Relaxed structures: HfZrSn2S4Se4

In HfZrSn2S4Se4, every Hf atom was replaced by Ti, Ge, Nb or Mo. Each began in the structure of HfZrSn2S4Se4, and the atoms and the lattice relaxed within its symmetry.

ZrGeSn2S4Se4 (P3m1), held on the lattice of HfZrSn2S4Se4, relaxed in rev-vdW-DF2 (VASP):
{"group": "P3m1", "cell": {"a": 3.742, "c": 24.257}, "sites": [["Ge", "1b", "1/3", "2/3", 0.9375], ["S", "1a", 0, 0, 0.495], ["S", "1a", 0, 0, 0.9925], ["S", "1c", "2/3", "1/3", 0.3778], ["S", "1c", "2/3", "1/3", 0.8828], ["Se", "1a", 0, 0, 0.2507], ["Se", "1a", 0, 0, 0.7609], ["Se", "1b", "1/3", "2/3", 0.1152], ["Se", "1b", "1/3", "2/3", 0.6253], ["Sn", "1c", "2/3", "1/3", 0.1828], ["Sn", "1c", "2/3", "1/3", 0.6931], ["Zr", "1b", "1/3", "2/3", 0.4364]]}
